Relaxed structures: ZrTaTe4

A uniaxial stress strained ZrTaTe4 along [11-20]. Positive strain is tensile. The atoms and the rest of the lattice relaxed, so that the only stress is the imposed one.

ZrTaTe4 (P-3m1), relaxed in rev-vdW-DF2 (VASP):
{"group": "P-3m1", "cell": {"a": 3.798, "c": 13.478}, "sites": [["Ta", "1a", 0, 0, 0], ["Te", "2d", "1/3", "2/3", 0.1316], ["Te", "2d", "1/3", "2/3", 0.639], ["Zr", "1b", 0, 0, 0.5]]}

ZrTaTe4 (P-3m1), -1.5% uniaxial strain along [11-20], relaxed in rev-vdW-DF2 (VASP):
{"group": "C2/m", "cell": {"a": 6.597, "b": 3.738, "c": 13.545, "beta": 90.44}, "sites": [["Ta", "2a", 0, 0, 0], ["Te", "4i", 0.1665, 0.5, 0.3608], ["Te", "4i", 0.1667, 0.5, 0.8682], ["Zr", "2c", 0, 0, 0.5]]}

ZrTaTe4 (P-3m1), -0.75% uniaxial strain along [11-20], relaxed in rev-vdW-DF2 (VASP):
{"group": "C2/m", "cell": {"a": 6.589, "b": 3.767, "c": 13.508, "beta": 90.23}, "sites": [["Ta", "2a", 0, 0, 0], ["Te", "4i", 0.1666, 0.5, 0.3609], ["Te", "4i", 0.1667, 0.5, 0.8683], ["Zr", "2c", 0, 0, 0.5]]}

ZrTaTe4 (P-3m1), +0.75% uniaxial strain along [11-20], relaxed in rev-vdW-DF2 (VASP):
{"group": "C2/m", "cell": {"a": 6.569, "b": 3.824, "c": 13.454, "beta": 90.18}, "sites": [["Ta", "2a", 0, 0, 0], ["Te", "4i", 0.1666, 0.5, 0.1315], ["Te", "4i", 0.1667, 0.5, 0.6389], ["Zr", "2c", 0, 0, 0.5]]}

ZrTaTe4 (P-3m1), +1.5% uniaxial strain along [11-20], relaxed in rev-vdW-DF2 (VASP):
{"group": "C2/m", "cell": {"a": 6.559, "b": 3.852, "c": 13.425, "beta": 90.39}, "sites": [["Ta", "2a", 0, 0, 0], ["Te", "4i", 0.1666, 0.5, 0.1314], ["Te", "4i", 0.1667, 0.5, 0.6389], ["Zr", "2c", 0, 0, 0.5]]}

ZrTaTe4 (P-3m1), +1.5% uniaxial strain along [11-20], other dimensions held, relaxed in rev-vdW-DF2 (VASP):
{"group": "C2/m", "cell": {"a": 6.574, "b": 3.852, "c": 13.482, "beta": 90.0}, "sites": [["Ta", "2a", 0, 0, 0], ["Te", "4i", 0.1652, 0.5, 0.8692], ["Te", "4i", 0.1653, 0.5, 0.3618], ["Zr", "2c", 0, 0, 0.5]]}
